MgEuGa (Pnma)

The starting structure is Materials Project mp-1213186.

Method
VASP relaxed the atoms and the lattice in PBE+U, with PBE PAW potentials (Mg, Ga_d, Eu), a 520 eV cutoff, Gaussian smearing of 0.1 eV, U = 6 eV on Eu f and 4×6×3 k-points along the computed cell's own vectors. The spins are collinear and spin–orbit coupling is left out, so no moment has an orbital part. An atom's moment is the part within a sphere round it, so the atoms' moments needn't add up to the cell's. In a test, a search of spin orders like the one below ended with antiparallel spins for three in four known antiferromagnets, and with parallel ones for seven in eight ferromagnets.

Computing times, on virtual CPUs of a shared Intel Xeon server
Method | k-points | Work | Runs | Total CPU time
PBE+U (VASP) | 4×6×3 | 1 cell of 12 atoms, relaxed | 10 | 26 h
A total includes any relaxation, mostly from another method's geometry, and further runs for band edges, spin states, other properties or references, whose cells and meshes can differ.

The PBE+U formation energy is against the pure elements, each relaxed by the same method, and has no fitted corrections. In a test on known compounds, such values lay typically 0.05 eV per atom from measured enthalpies, and over 0.18 in one case of ten. It doesn't show whether the crystal is stable against other compounds.

Structure
The crystal is orthorhombic, Pnma (No. 62), with a = 7.906 Å, b = 4.743 Å, c = 8.523 Å. These and the sites are of the conventional cell, and the computed one has 12 atoms.

Element | Site | Position | Spin moment in PBE+U (μB)
Mg | 4c | 0.1482, 3/4, 0.0626 | 0.00
Ga | 4c | 0.2149, 1/4, 0.8834 | 0.04
Eu | 4c | 0.4860, 1/4, 0.1812 | 6.77

Results
Net spin moment of the 12-atom cell: PBE+U gives 29.40 μB
Formation energy: PBE+U gives −0.337 eV/atom
Volume: PBE+U gives 26.63 Å³ per atom

In PBE+U the state given has parallel spins, and no gap or one of under 0.1 eV. Its spins started with sizes of 7 μB on Eu. The crystal was first relaxed from a start with parallel spins, and two other patterns of signs were then tried at that geometry. The first state is the one given. The nearest other had antiparallel spins that cancel, and lay 9 meV per atom of Eu above it. So small a difference leaves the true order open. The relaxation kept the symmetry of the atoms and their starting spins. Any distortions of under 0.02 Å were then averaged out.